Crystal record: Na2CaO2 (P-3m1)

The starting structure is a calculated one from the Open Quantum Materials Database.

The geometry is from r2SCAN (VASP, 520 eV cutoff) under symmetry constraints. Single-point runs followed with the hybrid HSE06 (Quantum ESPRESSO).

Computing times, on virtual CPUs of a shared Intel Xeon server
Method | k-points | One run
r2SCAN (VASP) | 8×8×4 | not given
MS2 (GPAW) | 8×8×4 | 2.1 min on 2 CPUs
HSE06 (Quantum ESPRESSO) | 4×4×2 | not given
DD-RSH-CAM (VASP) | 4×4×2 | not given
HSE06+BSE (VASP) | 10×10×5 | not given
One run is the wall time to compute the 5-atom cell from scratch, at fixed geometry with those k-points, plus any analysis of its bands, orbitals and charges, which differs between methods. One run of DD-RSH-CAM (VASP) leaves out the run for its permittivity. The time of a method with +BSE in its name includes its semilocal bands and screening, but not the run whose gap it borrows.

For the thermal conductivity, force constants were fitted to randomly displaced supercells, with k-meshes of their own, for the phonons' Boltzmann equation with three-phonon, four-phonon and isotope scattering. The crystal is perfect, ordered and at its 0 K volume, and conduction and scattering by electrons are left out. With r2SCAN or PBEsol, half of about 90 measured crystals came within a fifth and nine in ten within a factor of 2, not counting the softest and most anharmonic, for which no value is given. Heat that tunnels between modes is added, by Wigner's formula. Where no program gave Born charges under r2SCAN, PBEsol's were used, which in eleven tests changed a value by up to 4%. A learned potential lacks long-range dipole forces, and is typically 10 to 25% from DFT.

data_Na2CaO2
_symmetry_space_group_name_H-M 'P-3m1'
_symmetry_Int_Tables_number 164
_cell_length_a 3.612
_cell_length_b 3.612
_cell_length_c 6.025
_cell_angle_alpha 90
_cell_angle_beta 90
_cell_angle_gamma 120
loop_
_atom_site_label
_atom_site_fract_x
_atom_site_fract_y
_atom_site_fract_z
O1 0.6667 0.3333 0.2206
Na1 0.3333 0.6667 0.3645
Ca1 0 0 0

Band gap (eV): r2SCAN gives 3.50, HSE06 gives 4.31
Formation energy (eV/atom): r2SCAN gives −2.085
Volume per atom (Å³): r2SCAN gives 13.62
Mean lattice thermal conductivity at 300 K (W/(m K)): r2SCAN gives 7.11

In r2SCAN the gap is nearly direct; the valence edge is mainly O p; the conduction edge is mainly Na s and O s. The hybrid DD-RSH-CAM in the program VASP disagrees on the band gap, giving 5.94 eV. Excitons were added by the Bethe-Salpeter equation (HSE06+BSE, in VASP), on PBEsol bands moved rigidly to the gap of HSE06. The equation's k-mesh and limited bands can put its refractive index 5% off, or 10% near the absorption edge. HSE06's gap is often 1 to 3 eV too narrow in a wide-gap crystal, and about 1 eV in a thin film, which puts the excitons too low by as much, and an index up to 15% too high. In HSE06+BSE, the mean refractive index at 589 nm is 1.99.

At 0 K, PBEsol in the program VASP finds no imaginary vibration at the zone centre.